Tetragonal CdHg4S5 from first principles

The starting structure is that of CdHg4Se5 (I-4m2), with Se replaced by S.

VASP relaxed the cell in PBE, with PBE PAW potentials (S, Cd, Hg), a 450 eV cutoff, Gaussian smearing of 0.02 eV. A copy was also relaxed with the machine-learned potential MACE-MPA-0.

Computing times, on virtual CPUs of a shared server
Method | k-points | One run
PBE (VASP) | 6×6×6 | 3.8 min on 1 CPU
MACE-MPA-0 | n/a | under 1 s on 1 CPU
One run is the wall time to compute the 10-atom cell from scratch, at fixed geometry with those k-points, plus any analysis of its bands, orbitals and charges, which differs between methods.

The formation energy's elemental references include the S8 molecule.

The crystal is tetragonal (I-4m2). Its primitive cell in JSON:
{"lattice_angstrom": [[0.0, -4.2393, 0.0], [-4.2393, 0.0, 0.0], [2.1197, -2.1197, -14.9346]], "species": ["S", "S", "S", "S", "S", "Cd", "Hg", "Hg", "Hg", "Hg"], "fractional": [[0.25, 0.25, 0.5], [0.6495, 0.8505, 0.7011], [0.0489, 0.4511, 0.9023], [0.4511, 0.0489, 0.0977], [0.8505, 0.6495, 0.2989], [0.5, 0.5, 0.0], [0.9008, 0.0992, 0.1984], [0.3003, 0.6997, 0.3994], [0.6997, 0.3003, 0.6006], [0.0992, 0.9008, 0.8016]]}

At 0 K, PBE finds no imaginary vibration at the zone centre.

Property | Method and value
Formation energy (eV/atom) | PBE gives −0.225, MACE-MPA-0 gives −0.236
Volume per atom (Å³) | PBE gives 26.84, MACE-MPA-0 gives 26.97
Bulk modulus (GPa) | PBE gives 51, MACE-MPA-0 gives 49
Highest TO phonon at Γ (cm⁻¹) | PBE gives 257, MACE-MPA-0 gives 251

It has no band gap in PBE. The force field Stillinger-Weber disagrees on the highest TO phonon at Γ, giving 365 cm⁻¹.